Relaxed structures from a DFT study of Mn on Mo's site in MoS2 (P63/mmc)

They can include metastable forms and reference structures, such as a clean host or a free molecule. Learned potentials proposed many of the starting structures, and made any amorphous part.

A periodic cell (MnMo17S36, charge +1), relaxed in DD-RSH-CAM:
54
Lattice="9.5196 0 0 4.7598 8.2442 0 0 0 12.4361" pbc="T T T"
S 1.536 0.931 1.617
S 4.759 0.926 1.584
S 7.993 0.951 1.627
S 9.506 3.621 1.615
S 3.17 3.662 1.565
S 6.354 3.667 1.563
S 4.766 6.423 1.564
S 7.945 6.421 1.554
S 11.112 6.409 1.581
Mo 3.159 1.831 3.106
Mo 6.344 1.834 3.105
Mn 9.511 1.83 3.104
Mo 4.756 4.579 3.104
Mo 7.93 4.595 3.105
Mo 11.098 4.57 3.102
Mo 6.36 7.32 3.103
Mo 9.517 7.327 3.104
Mo 12.69 7.325 3.103
S 1.536 0.929 4.592
S 4.759 0.925 4.625
S 7.994 0.95 4.581
S 9.508 3.619 4.591
S 3.169 3.664 4.643
S 6.355 3.667 4.645
S 4.765 6.421 4.643
S 11.112 6.409 4.625
S 7.946 6.42 4.654
S 3.174 1.831 7.792
S 6.347 1.831 7.792
S 9.521 1.833 7.794
S 4.76 4.58 7.794
S 7.935 4.58 7.792
S 11.106 4.58 7.791
S 6.348 7.329 7.793
S 9.521 7.329 7.793
S 12.694 7.329 7.792
Mo 1.591 0.921 9.326
Mo 4.765 0.92 9.326
Mo 7.938 0.921 9.325
Mo 3.177 3.668 9.325
Mo 6.352 3.668 9.325
Mo 9.525 3.669 9.324
Mo 4.764 6.418 9.326
Mo 7.938 6.417 9.325
Mo 11.111 6.417 9.325
S 3.173 1.832 10.86
S 6.347 1.833 10.859
S 9.52 1.833 10.856
S 4.76 4.58 10.856
S 7.935 4.581 10.857
S 11.106 4.582 10.858
S 6.348 7.33 10.859
S 9.521 7.329 10.858
S 12.692 7.33 10.858

A periodic cell (MnMo17S36, net moment 1 μB), relaxed in DD-RSH-CAM:
54
Lattice="9.5196 0 0 4.7598 8.2442 0 0 0 12.4361" pbc="T T T"
S 7.928 6.439 1.55
S 1.546 0.91 1.61
S 4.757 0.903 1.56
S 7.973 0.92 1.611
S 3.152 3.647 1.584
S 6.357 3.652 1.585
S 9.511 3.729 1.576
S 4.755 6.367 1.561
S 11.103 6.436 1.551
Mo 3.19 1.8 3.106
Mo 6.316 1.809 3.106
Mn 9.517 1.93 3.106
Mo 4.751 4.555 3.106
Mo 11.101 4.636 3.106
Mo 7.919 4.651 3.106
Mo 6.316 7.253 3.105
Mo 9.512 7.337 3.106
Mo 12.706 7.26 3.105
S 1.547 0.91 4.604
S 7.973 0.919 4.6
S 3.152 3.647 4.628
S 6.357 3.651 4.627
S 9.511 3.731 4.635
S 4.755 6.367 4.649
S 4.757 0.902 4.652
S 7.928 6.439 4.662
S 11.104 6.436 4.66
S 3.173 1.831 7.79
S 6.348 1.83 7.79
S 9.52 1.832 7.791
S 4.761 4.577 7.791
S 7.933 4.58 7.791
S 11.107 4.58 7.791
S 6.346 7.329 7.791
S 9.521 7.329 7.792
S 12.695 7.328 7.791
Mo 1.59 0.92 9.325
Mo 4.764 0.92 9.325
Mo 7.939 0.919 9.325
Mo 3.177 3.666 9.325
Mo 6.351 3.666 9.325
Mo 9.524 3.667 9.325
Mo 4.764 6.414 9.325
Mo 7.937 6.416 9.325
Mo 11.112 6.416 9.325
S 3.174 1.831 10.86
S 6.348 1.83 10.86
S 9.52 1.832 10.858
S 4.76 4.577 10.859
S 7.934 4.58 10.858
S 11.107 4.58 10.859
S 6.346 7.328 10.859
S 9.522 7.328 10.858
S 12.695 7.328 10.859

A periodic cell (MnMo17S36, charge -1, net moment 2 μB), relaxed in DD-RSH-CAM:
54
Lattice="9.5196 0 0 4.7598 8.2442 0 0 0 12.4361" pbc="T T T"
S 4.78 0.908 1.549
S 11.103 6.436 1.547
S 1.594 0.895 1.598
S 7.982 0.943 1.61
S 3.146 3.652 1.584
S 6.331 3.672 1.576
S 9.505 3.684 1.599
S 4.758 6.395 1.573
S 7.943 6.419 1.563
Mo 3.213 1.796 3.104
Mo 6.305 1.857 3.107
Mn 9.576 1.866 3.105
Mo 4.745 4.572 3.105
Mo 7.89 4.616 3.106
Mo 11.092 4.638 3.105
Mo 6.354 7.271 3.103
Mo 9.532 7.337 3.105
Mo 12.692 7.277 3.103
S 1.593 0.895 4.61
S 7.982 0.943 4.6
S 3.146 3.652 4.625
S 6.331 3.673 4.636
S 9.506 3.686 4.612
S 4.757 6.396 4.634
S 7.942 6.421 4.646
S 4.778 0.907 4.662
S 11.106 6.438 4.661
S 3.172 1.832 7.789
S 6.348 1.832 7.789
S 9.52 1.833 7.789
S 4.758 4.579 7.789
S 7.933 4.58 7.79
S 11.105 4.58 7.789
S 6.345 7.328 7.79
S 9.52 7.329 7.79
S 12.693 7.33 7.789
Mo 1.589 0.92 9.324
Mo 4.764 0.92 9.324
Mo 7.938 0.92 9.324
Mo 3.175 3.667 9.324
Mo 6.349 3.667 9.325
Mo 9.523 3.667 9.325
Mo 4.762 6.415 9.324
Mo 7.936 6.416 9.324
Mo 11.11 6.416 9.325
S 3.172 1.831 10.86
S 6.348 1.832 10.86
S 9.52 1.832 10.859
S 4.758 4.579 10.859
S 7.932 4.58 10.859
S 11.105 4.58 10.86
S 6.345 7.328 10.859
S 9.52 7.329 10.858
S 12.693 7.33 10.86

A periodic cell (MnMo17S36, charge -2, net moment 3 μB), relaxed in HSE06:
54
Lattice="9.5196 0 0 4.7598 8.2442 0 0 0 12.4361" pbc="T T T"
S 1.68 0.86 1.534
S 9.511 3.756 1.543
S 4.774 0.906 1.557
S 7.908 0.908 1.577
S 3.141 3.65 1.589
S 6.338 3.667 1.579
S 4.756 6.424 1.585
S 7.943 6.413 1.56
S 11.101 6.427 1.563
Mo 3.206 1.783 3.106
Mo 6.307 1.83 3.105
Mn 9.589 1.846 3.104
Mo 4.742 4.578 3.106
Mo 7.903 4.618 3.106
Mo 11.072 4.625 3.106
Mo 6.386 7.296 3.106
Mo 9.521 7.328 3.106
Mo 12.66 7.315 3.106
S 7.907 0.906 4.639
S 3.141 3.649 4.622
S 6.338 3.667 4.631
S 4.755 6.423 4.627
S 11.101 6.427 4.648
S 1.68 0.858 4.675
S 4.775 0.906 4.655
S 9.511 3.755 4.668
S 7.943 6.413 4.652
S 3.173 1.832 7.786
S 6.347 1.832 7.785
S 9.52 1.833 7.786
S 4.758 4.581 7.787
S 7.932 4.58 7.786
S 11.105 4.581 7.785
S 6.345 7.329 7.787
S 9.519 7.33 7.787
S 12.692 7.332 7.784
Mo 1.591 0.918 9.323
Mo 4.763 0.921 9.324
Mo 7.936 0.92 9.323
Mo 3.175 3.667 9.323
Mo 6.349 3.666 9.323
Mo 9.522 3.67 9.323
Mo 4.761 6.417 9.323
Mo 7.934 6.415 9.323
Mo 11.11 6.415 9.323
S 3.172 1.832 10.862
S 6.348 1.831 10.863
S 9.52 1.833 10.86
S 4.759 4.58 10.859
S 7.932 4.58 10.86
S 11.106 4.581 10.861
S 6.346 7.329 10.86
S 9.52 7.327 10.859
S 12.692 7.331 10.862

A periodic cell (MnMo17S36, charge -2, net moment 3 μB), relaxed in DD-RSH-CAM:
54
Lattice="9.5196 0 0 4.7598 8.2442 0 0 0 12.4361" pbc="T T T"
S 1.693 0.855 1.53
S 9.516 3.788 1.532
S 4.769 0.906 1.555
S 7.869 0.882 1.553
S 3.145 3.65 1.594
S 6.351 3.664 1.586
S 4.76 6.419 1.585
S 7.944 6.419 1.559
S 11.099 6.429 1.558
Mo 3.215 1.781 3.108
Mo 6.3 1.816 3.105
Mn 9.536 1.831 3.099
Mo 4.749 4.576 3.107
Mo 7.917 4.634 3.108
Mo 11.079 4.64 3.108
Mo 6.386 7.289 3.107
Mo 9.521 7.331 3.106
Mo 12.656 7.299 3.105
S 3.145 3.651 4.62
S 6.35 3.664 4.627
S 4.759 6.42 4.627
S 1.695 0.852 4.684
S 4.772 0.905 4.659
S 7.874 0.882 4.654
S 9.518 3.793 4.688
S 7.944 6.42 4.655
S 11.101 6.43 4.654
S 3.174 1.833 7.786
S 6.348 1.832 7.785
S 9.521 1.833 7.786
S 4.759 4.581 7.787
S 7.933 4.581 7.786
S 11.106 4.581 7.785
S 6.346 7.329 7.787
S 9.52 7.331 7.787
S 12.693 7.331 7.785
Mo 1.592 0.92 9.322
Mo 4.764 0.921 9.324
Mo 7.937 0.92 9.323
Mo 3.175 3.667 9.323
Mo 6.35 3.667 9.323
Mo 9.524 3.67 9.323
Mo 4.763 6.417 9.323
Mo 7.935 6.415 9.323
Mo 11.111 6.416 9.322
S 3.173 1.832 10.861
S 6.349 1.832 10.861
S 9.521 1.833 10.86
S 4.76 4.58 10.859
S 7.933 4.58 10.859
S 11.107 4.581 10.86
S 6.346 7.329 10.86
S 9.521 7.327 10.858
S 12.693 7.33 10.86

A periodic cell (MnMo17S36, charge +1), relaxed in r2SCAN+rVV10:
54
Lattice="9.5196 0 0 4.7598 8.2442 0 0 0 12.4361" pbc="T T T"
S 3.171 3.664 1.544
S 6.351 3.666 1.545
S 4.762 6.418 1.545
S 7.936 6.417 1.544
S 4.763 0.92 1.555
S 1.518 0.955 1.613
S 8.014 0.965 1.613
S 9.517 3.594 1.611
S 11.11 6.417 1.552
Mo 3.165 1.835 3.106
Mo 6.356 1.833 3.106
Mn 9.521 1.835 3.106
Mo 4.756 4.578 3.105
Mo 7.931 4.578 3.105
Mo 11.105 4.573 3.105
Mo 6.343 7.33 3.105
Mo 9.517 7.327 3.105
Mo 12.698 7.337 3.105
S 1.519 0.954 4.6
S 8.014 0.963 4.598
S 9.518 3.592 4.598
S 4.763 0.92 4.657
S 3.171 3.664 4.667
S 6.352 3.666 4.666
S 4.763 6.417 4.665
S 7.936 6.416 4.667
S 11.11 6.415 4.658
S 3.172 1.831 7.77
S 6.346 1.831 7.77
S 9.519 1.832 7.772
S 4.759 4.58 7.772
S 7.934 4.58 7.769
S 11.105 4.58 7.769
S 6.346 7.33 7.771
S 9.519 7.328 7.772
S 12.692 7.329 7.77
Mo 1.59 0.92 9.324
Mo 4.763 0.92 9.324
Mo 7.937 0.92 9.324
Mo 3.176 3.667 9.324
Mo 6.351 3.667 9.323
Mo 9.523 3.667 9.323
Mo 4.764 6.417 9.324
Mo 7.935 6.415 9.324
Mo 11.11 6.415 9.324
S 3.172 1.831 10.878
S 6.347 1.831 10.877
S 9.52 1.832 10.876
S 4.759 4.579 10.875
S 7.934 4.579 10.877
S 11.105 4.58 10.877
S 6.346 7.329 10.878
S 9.519 7.327 10.875
S 12.692 7.329 10.877
